Relaxed structures: Cd3O2S

In Cd3O2S, one S atom in 6 was replaced by As or Se. All runs used one cell of 36 atoms, in which the atoms and the lattice relaxed.

Cd3O2S (Cc), relaxed in vdW-DF3-opt1 (Quantum ESPRESSO):
{"group": "Cc", "cell": {"a": 6.476, "b": 11.343, "c": 6.427, "beta": 108.74}, "sites": [["Cd", "4a", 0.0019, 0.08, 0.0006], ["Cd", "4a", 0.4463, 0.1047, 0.4589], ["Cd", "4a", 0.447, 0.2727, 0.9946], ["O", "4a", 0.0914, 0.241, 0.8582], ["O", "4a", 0.0926, 0.0819, 0.3623], ["S", "4a", 0.0917, 0.4105, 0.3688]]}

Cd3O2S (Cc), relaxed in r2SCAN+D3(BJ)-ATM (our DFT code):
{"group": "Cc", "cell": {"a": 6.473, "b": 11.339, "c": 6.427, "beta": 108.71}, "sites": [["Cd", "4a", 0.0028, 0.0804, 0.0011], ["Cd", "4a", 0.4462, 0.1042, 0.4581], ["Cd", "4a", 0.4462, 0.2739, 0.9949], ["O", "4a", 0.0912, 0.2413, 0.858], ["O", "4a", 0.0928, 0.0814, 0.3624], ["S", "4a", 0.0918, 0.4095, 0.3687]]}

As substituting for S in Cd3O2S (Cc), 1 in 6, spin-polarized, relaxed in HSE06 (our DFT code):
36
Lattice="1.2197 -5.6856 6.0535 1.2056 5.7637 6.1281 -8.5882 0.0514 6.0229" pbc="T T T"
Cd -1.038 -0.859 3.027
O -1.922 0.984 3.864
Cd 1.127 -4.763 6.042
Cd -1.691 -2.571 6.073
Cd -2.08 0.951 6.082
Cd -4.981 -1.289 6.277
S 0.337 1.065 6.825
O 0.332 -2.876 6.897
O -2.905 -0.934 6.891
As -6.243 0.893 6.855
O -2.948 2.794 6.939
O 0.252 4.81 6.951
Cd -6.029 -3.016 9.119
Cd 0.537 -3.037 9.13
Cd -3.122 -0.867 9.101
Cd -2.71 2.685 9.155
Cd -2.807 -4.447 9.348
Cd 0.421 1.248 9.319
Cd -5.982 1.423 9.447
S -7.179 -0.844 9.768
S -0.711 -0.963 9.884
S -3.961 4.757 9.899
O -3.991 -2.712 9.991
O -3.919 1.014 9.969
O -0.675 3.033 9.974
O -7.246 3.09 9.974
Cd -3.798 -2.543 12.248
Cd -4.074 0.967 12.184
Cd -7.037 3.252 12.222
Cd -7.09 -1.086 12.299
Cd -0.599 -1.125 12.379
O -5.016 -0.853 12.968
S -1.687 1.109 12.972
O -5.006 2.772 13.016
Cd -5.159 -0.75 15.181
O -6.08 1.089 15.972

As substituting for S in Cd3O2S (Cc), 1 in 6, spin-polarized, relaxed in PBEsol (our DFT code):
36
Lattice="1.209 -5.6225 5.9783 1.1939 5.7406 6.0908 -8.5518 0.072 5.9758" pbc="T T T"
Cd -1.03 -0.828 2.994
O -1.915 0.997 3.829
Cd 1.141 -4.708 5.979
Cd -1.667 -2.531 6.01
Cd -2.069 0.965 6.033
Cd -4.947 -1.287 6.204
O 0.35 -2.822 6.81
O -2.89 -0.913 6.822
S 0.333 1.08 6.753
As -6.222 0.842 6.872
O -2.955 2.783 6.893
O 0.228 4.8 6.895
Cd 0.532 -2.972 9.032
Cd -6.015 -2.947 9.033
Cd -3.138 -0.834 9.016
Cd -2.69 2.699 9.09
Cd 0.392 1.252 9.237
Cd -2.808 -4.381 9.258
Cd -5.938 1.52 9.382
S -7.136 -0.76 9.628
S -0.74 -0.932 9.779
S -3.959 4.753 9.817
O -4 -2.669 9.916
O -3.898 1.039 9.89
O -0.67 3.047 9.892
O -7.237 3.134 9.917
Cd -4.043 0.98 12.089
Cd -7.011 3.283 12.147
Cd -3.818 -2.544 12.153
Cd -7.061 -1.013 12.154
Cd -0.63 -1.074 12.257
O -5.001 -0.828 12.843
S -1.678 1.148 12.861
O -4.998 2.77 12.91
Cd -5.15 -0.665 15.038
O -6.075 1.148 15.841

As substituting for S in Cd3O2S (Cc), 1 in 6, spin-polarized, relaxed in r2SCAN (our DFT code):
36
Lattice="1.2151 -5.679 6.0387 1.1997 5.7586 6.115 -8.5894 0.0532 6.0167" pbc="T T T"
Cd -1.044 -0.857 3.019
O -1.926 0.981 3.855
Cd 1.133 -4.757 6.03
Cd -1.677 -2.551 6.058
Cd -2.094 0.953 6.067
Cd -4.984 -1.291 6.265
As -6.233 0.901 6.85
S 0.328 1.076 6.806
O 0.334 -2.874 6.887
O -2.908 -0.93 6.873
O -2.957 2.791 6.929
O 0.245 4.814 6.933
Cd -6.032 -3.02 9.105
Cd 0.542 -3.048 9.113
Cd -3.143 -0.867 9.076
Cd -2.705 2.665 9.137
Cd -2.815 -4.436 9.333
Cd 0.405 1.241 9.308
Cd -5.986 1.433 9.43
S -7.184 -0.844 9.754
S -0.726 -0.975 9.856
O -3.924 1.008 9.949
S -3.965 4.745 9.87
O -4.004 -2.707 9.977
O -0.682 3.033 9.956
O -7.255 3.095 9.967
Cd -3.804 -2.533 12.224
Cd -4.081 0.966 12.158
Cd -7.035 3.267 12.206
Cd -7.099 -1.078 12.287
Cd -0.613 -1.121 12.357
O -5.024 -0.848 12.943
S -1.691 1.123 12.938
O -5.018 2.767 12.994
Cd -5.174 -0.742 15.15
O -6.095 1.088 15.944

As substituting for S in Cd3O2S (Cc), 1 in 6, spin-polarized, relaxed in r2SCAN+D3(BJ)-ATM (our DFT code):
36
Lattice="1.2145 -5.6608 6.0112 1.1972 5.7476 6.0945 -8.5631 0.0584 5.9899" pbc="T T T"
Cd -1.038 -0.85 3.008
O -1.921 0.981 3.839
Cd 1.132 -4.74 6.007
Cd -1.663 -2.536 6.034
Cd -2.087 0.954 6.044
Cd -4.965 -1.29 6.23
O -2.898 -0.925 6.843
As -6.213 0.892 6.823
S 0.33 1.08 6.773
O 0.341 -2.861 6.859
O -2.948 2.785 6.904
O 0.24 4.806 6.908
Cd -3.14 -0.861 9.038
Cd -6.013 -3.004 9.068
Cd 0.548 -3.035 9.078
Cd -2.686 2.659 9.104
Cd -2.807 -4.418 9.295
Cd 0.401 1.238 9.271
Cd -5.963 1.453 9.387
S -7.155 -0.825 9.701
S -0.728 -0.971 9.811
S -3.951 4.734 9.821
O -3.993 -2.696 9.941
O -3.909 1.012 9.908
O -0.672 3.032 9.919
O -7.233 3.102 9.932
Cd -4.064 0.968 12.11
Cd -3.791 -2.524 12.18
Cd -7.075 -1.061 12.228
Cd -7.008 3.275 12.163
Cd -0.614 -1.11 12.306
O -5.006 -0.84 12.889
S -1.68 1.131 12.884
O -5 2.764 12.943
Cd -5.156 -0.722 15.089
O -6.078 1.1 15.88

Se substituting for S in Cd3O2S (Cc), 1 in 6, relaxed in HSE06 (our DFT code):
36
Lattice="1.1791 -5.7064 6.1278 1.1803 5.7094 6.1303 -8.5838 0.0004 6.1068" pbc="T T T"
Cd -1.056 -0.911 3.068
O -1.928 0.944 3.901
Cd 1.089 -4.793 6.102
Cd -1.736 -2.601 6.137
Cd -2.085 0.92 6.114
Cd -5.015 -1.271 6.328
Se -6.198 1.01 6.919
S 0.312 1.016 6.918
O 0.282 -2.946 7.001
O -2.943 -0.941 6.951
O -2.949 2.762 6.974
O 0.274 4.769 6.985
Cd -6.044 -3.103 9.219
Cd 0.474 -3.1 9.229
Cd -3.125 -0.899 9.161
Cd -2.789 2.597 9.201
Cd -2.843 -4.502 9.43
Cd 0.397 1.194 9.413
Cd -6.107 1.193 9.51
O -3.995 -2.738 10.023
S -7.251 -1.031 10.005
S -0.735 -1.014 9.993
O -3.993 0.938 10.044
O -0.749 2.949 10.042
S -3.971 4.688 9.966
O -7.259 2.966 10.068
Cd -3.788 -2.542 12.247
Cd -4.146 0.911 12.26
Cd -7.074 3.119 12.298
Cd -7.127 -1.203 12.503
Cd -0.63 -1.186 12.494
O -5.035 -0.925 13.097
S -1.753 1.029 13.058
O -5.035 2.741 13.115
Cd -5.197 -0.916 15.316
O -6.094 0.938 16.131

Se substituting for S in Cd3O2S (Cc), 1 in 6, relaxed in PBEsol (our DFT code):
36
Lattice="1.1683 -5.6702 6.0849 1.1706 5.6743 6.0883 -8.5332 0.0001 6.0691" pbc="T T T"
Cd -1.046 -0.904 3.047
O -1.916 0.937 3.873
Cd 1.079 -4.763 6.054
Cd -1.726 -2.585 6.094
Cd -2.07 0.915 6.072
Cd -4.99 -1.264 6.288
O -2.925 -0.932 6.901
Se -6.162 1.004 6.875
S 0.308 1.01 6.867
O -2.935 2.744 6.931
O 0.27 4.741 6.937
O 0.276 -2.929 6.956
Cd -3.105 -0.891 9.096
Cd -2.776 2.581 9.141
Cd -6.011 -3.085 9.16
Cd 0.469 -3.079 9.166
Cd 0.382 1.18 9.348
Cd -2.836 -4.477 9.37
Cd -6.08 1.18 9.456
S -7.21 -1.026 9.939
S -0.735 -1.009 9.924
S -3.949 4.661 9.9
O -3.978 -2.718 9.957
O -3.971 0.931 9.975
O -7.22 2.949 10.007
O -0.752 2.933 9.974
Cd -3.767 -2.522 12.162
Cd -4.119 0.905 12.176
Cd -7.036 3.1 12.221
Cd -7.093 -1.191 12.424
Cd -0.639 -1.17 12.41
O -5.008 -0.917 13.009
S -1.747 1.027 12.97
O -5.013 2.72 13.031
Cd -5.167 -0.91 15.212
O -6.063 0.93 16.019

Se substituting for S in Cd3O2S (Cc), 1 in 6, relaxed in r2SCAN (our DFT code):
36
Lattice="1.1749 -5.7018 6.1176 1.1771 5.7059 6.1209 -8.5779 0.0001 6.1011" pbc="T T T"
Cd -1.064 -0.912 3.06
O -1.927 0.938 3.894
Cd 1.078 -4.786 6.085
Cd -1.727 -2.582 6.124
Cd -2.089 0.923 6.101
Cd -5.013 -1.271 6.325
O -2.941 -0.933 6.938
Se -6.193 1.02 6.91
S 0.312 1.026 6.902
O 0.277 -2.945 6.995
O -2.95 2.759 6.968
O 0.271 4.773 6.974
Cd -3.132 -0.898 9.141
Cd -6.033 -3.119 9.207
Cd 0.48 -3.112 9.215
Cd -2.783 2.577 9.187
Cd -2.847 -4.496 9.423
Cd 0.39 1.193 9.403
Cd -6.112 1.186 9.511
S -3.967 4.677 9.947
O -3.998 -2.733 10.011
S -7.251 -1.046 9.992
S -0.738 -1.023 9.974
O -3.995 0.931 10.029
O -0.756 2.948 10.029
O -7.257 2.965 10.062
Cd -3.78 -2.521 12.226
Cd -4.152 0.914 12.239
Cd -7.063 3.136 12.284
Cd -7.127 -1.202 12.498
Cd -0.638 -1.181 12.482
S -1.756 1.042 13.035
O -5.034 -0.918 13.079
O -5.037 2.739 13.102
Cd -5.202 -0.919 15.291
O -6.094 0.93 16.106

Se substituting for S in Cd3O2S (Cc), 1 in 6, relaxed in vdW-DF3-opt1 (Quantum ESPRESSO):
36
Lattice="1.171 -5.689 6.0942 1.1724 5.6923 6.0971 -8.5586 0.0004 6.0799" pbc="T T T"
Cd -1.056 -0.905 3.053
O -1.924 0.94 3.879
Cd 1.08 -4.78 6.065
Cd -1.728 -2.585 6.107
Cd -2.083 0.916 6.082
Cd -5.005 -1.271 6.3
O -2.936 -0.935 6.914
Se -6.179 1.006 6.88
S 0.31 1.014 6.871
O -2.946 2.749 6.945
O 0.269 4.757 6.947
O 0.276 -2.942 6.969
Cd -3.122 -0.894 9.113
Cd -6.024 -3.102 9.176
Cd 0.472 -3.096 9.184
Cd -2.78 2.581 9.158
Cd -2.844 -4.484 9.385
Cd 0.385 1.193 9.362
Cd -6.098 1.191 9.467
S -7.23 -1.03 9.948
S -0.736 -1.012 9.933
S -3.96 4.675 9.909
O -3.992 -2.725 9.978
O -3.986 0.934 9.99
O -0.755 2.945 9.993
O -7.243 2.962 10.024
Cd -3.779 -2.528 12.188
Cd -4.141 0.906 12.195
Cd -7.054 3.119 12.241
Cd -7.114 -1.202 12.445
Cd -0.642 -1.182 12.431
O -5.026 -0.922 13.03
S -1.754 1.03 12.983
O -5.03 2.727 13.053
Cd -5.189 -0.911 15.237
O -6.083 0.933 16.045

Se substituting for S in Cd3O2S (Cc), 1 in 6, relaxed in r2SCAN+D3(BJ)-ATM (our DFT code):
36
Lattice="1.1735 -5.6875 6.097 1.1755 5.6917 6.1005 -8.5483 0.0003 6.077" pbc="T T T"
Cd -1.061 -0.91 3.049
O -1.92 0.936 3.879
Cd 1.076 -4.773 6.064
Cd -1.715 -2.571 6.103
Cd -2.08 0.922 6.079
Cd -4.996 -1.267 6.299
O -2.929 -0.929 6.912
Se -6.171 1.019 6.882
S 0.314 1.026 6.875
O -2.938 2.752 6.945
O 0.28 -2.938 6.974
O 0.271 4.763 6.95
Cd -3.119 -0.896 9.108
Cd -6.009 -3.115 9.175
Cd 0.485 -3.107 9.186
Cd -2.769 2.565 9.155
Cd -2.836 -4.485 9.39
Cd 0.39 1.187 9.37
Cd -6.093 1.18 9.478
S -0.732 -1.023 9.937
S -3.948 4.664 9.907
O -3.982 -2.725 9.977
S -7.225 -1.047 9.954
O -3.981 0.927 9.994
O -0.75 2.94 9.995
O -7.229 2.958 10.028
Cd -3.761 -2.512 12.184
Cd -4.133 0.912 12.196
Cd -7.033 3.133 12.243
Cd -0.635 -1.176 12.439
Cd -7.101 -1.197 12.454
O -5.013 -0.915 13.032
S -1.743 1.043 12.987
O -5.015 2.731 13.057
Cd -5.179 -0.918 15.238
O -6.07 0.926 16.048
